Relaxed structures: GaAlAs2

In strained GaAlAs2, one Al atom in 9 was replaced by Si, Zn or Ge. All runs used one cell of 36 atoms, in which the atoms and the lattice normal to the strained plane relaxed.

GaAlAs2 (P3m1), under -0.8% of biaxial strain in the (0001) plane, relaxed in PBEsol (GPAW):
{"group": "P3m1", "cell": {"a": 3.979, "c": 6.626}, "sites": [["Al", "1b", "1/3", "2/3", 0.0003], ["As", "1b", "1/3", "2/3", 0.6276], ["As", "1c", "2/3", "1/3", 0.1259], ["Ga", "1c", "2/3", "1/3", 0.4983]]}

Si substituting for Al in GaAlAs2 (P3m1), under -0.8% of biaxial strain in the (0001) plane, 1 in 9, relaxed in PBEsol (GPAW):
{"group": "R3m", "cell": {"a": 11.936, "c": 19.88}, "sites": [["Al", "3a", 0, 0, 0.2225], ["Al", "3a", 0, 0, 0.8891], ["Al", "18c", 0.0026, 0.3352, 0.5563], ["As", "3a", 0, 0, 0.0129], ["As", "3a", 0, 0, 0.3463], ["As", "3a", 0, 0, 0.6762], ["As", "9b", 0.2183, 0.1091, 0.5151], ["As", "9b", 0.2209, 0.1105, 0.8453], ["As", "9b", 0.2219, 0.111, 0.1806], ["As", "18c", 0.0005, 0.3325, 0.0133], ["Ga", "9b", 0.221, 0.1105, 0.3895], ["Ga", "9b", 0.2215, 0.1107, 0.0566], ["Ga", "9b", 0.2215, 0.4431, 0.3873], ["Si", "3a", 0, 0, 0.5556]]}

Zn substituting for Al in GaAlAs2 (P3m1), under -0.8% of biaxial strain in the (0001) plane, 1 in 9, relaxed in PBEsol (GPAW):
{"group": "R3m", "cell": {"a": 11.936, "c": 19.915}, "sites": [["Al", "3a", 0, 0, 0.2221], ["Al", "3a", 0, 0, 0.8889], ["Al", "18c", 0.0026, 0.3343, 0.2217], ["As", "3a", 0, 0, 0.0129], ["As", "3a", 0, 0, 0.3462], ["As", "3a", 0, 0, 0.6781], ["As", "9b", 0.2192, 0.1096, 0.5134], ["As", "9b", 0.2218, 0.4437, 0.5141], ["As", "9b", 0.2221, 0.4441, 0.8466], ["As", "18c", 0.001, 0.3335, 0.3459], ["Ga", "9b", 0.2196, 0.1098, 0.7238], ["Ga", "9b", 0.2219, 0.4437, 0.0574], ["Ga", "9b", 0.2219, 0.4437, 0.7227], ["Zn", "3a", 0, 0, 0.5564]]}

Ge substituting for Al in GaAlAs2 (P3m1), under -0.8% of biaxial strain in the (0001) plane, 1 in 9, relaxed in PBEsol (GPAW):
{"group": "R3m", "cell": {"a": 11.936, "c": 19.941}, "sites": [["Al", "3a", 0, 0, 0.2225], ["Al", "3a", 0, 0, 0.8885], ["Al", "18c", 0.0002, 0.3324, 0.8893], ["As", "3a", 0, 0, 0.0126], ["As", "3a", 0, 0, 0.3464], ["As", "3a", 0, 0, 0.6822], ["As", "9b", 0.2206, 0.4412, 0.1795], ["As", "9b", 0.2219, 0.1109, 0.1802], ["As", "9b", 0.2222, 0.4444, 0.5133], ["As", "18c", 0.0007, 0.3336, 0.6796], ["Ga", "9b", 0.2213, 0.4426, 0.3894], ["Ga", "9b", 0.2216, 0.1108, 0.0563], ["Ga", "9b", 0.2221, 0.4441, 0.0552], ["Ge", "3a", 0, 0, 0.5562]]}
